Trigonal In4AlN3Sb2 from first principles

In4AlN3Sb2 was derived from In4AlN3P2 (R3m; itself made from InN by substitution) by replacing P by Sb.

Structure relaxed by PBE in the program VASP. Relaxed separately: the machine-learned potential PET-OMat-S.

Computing times, on virtual CPUs of a shared server
Method | k-points | Work | Runs | Total CPU time
PBE (VASP) | 9×9×9 | 4 cells of 10 atoms, relaxed | 22 | 3.7 h
LAK (VASP) | 9×9×9 | 2 cells of 10 atoms, fixed geometry | 16 | 5.3 h
PET-OMat-S | n/a | 4 cells of 10 atoms, relaxed, some with phonons and elastic constants | 192 | 3.4 min
This crystal was computed as one of a series. A total includes any relaxation, mostly from another method's geometry, and further runs for band edges, spin states, other properties or references, whose cells and meshes can differ.

An atom moved by 1.4 Å as the cell relaxed, so its bonds may not be those that it was built with. The cell's proportions changed by 47% as it relaxed. A machine-learned potential finds that this structure, once disturbed, distorts and gains at least 34 meV per atom. The density of states is a broadened average over interpolated bands, and can be 20% or more from the value at the Fermi level itself. The orbitals' densities at the program's own Fermi level add up to more than the PBE density of states. Two such values in three are over 10% too low, and some by half.

The crystal is trigonal (R3m). Its primitive cell in JSON:
{"lattice_angstrom": [[-3.3554, 0.0, 0.0], [1.6777, -2.9059, 0.0], [1.6777, 0.9686, 20.8063]], "species": ["N", "N", "N", "Al", "Sb", "Sb", "In", "In", "In", "In"], "fractional": [[0.0909, 0.0455, 0.1364], [0.8545, 0.4272, 0.2817], [0.3471, 0.6735, 0.0206], [0.0308, 0.0154, 0.0462], [0.643, 0.8215, 0.4646], [0.5118, 0.2559, 0.7677], [0.7853, 0.3926, 0.1779], [0.5498, 0.7749, 0.3248], [0.4121, 0.2061, 0.6182], [0.2747, 0.6373, 0.912]]}

At 0 K, PET-OMat-S finds a vibration that is very soft or unstable.

Method | Formation energy (eV/atom) | Volume per atom (Å³) | Density of states at E_F (states/eV per atom)
PBE | −0.084 | 20.29 | 0.23
PET-OMat-S | −0.116 | 20.55 | n/a

It has no band gap in PBE, and the states at the Fermi level are mainly Sb p and In p. With 12×12×12 k-points in place of 9×9×9, PBE gives a density of states at E_F of 0.33 states/eV per atom.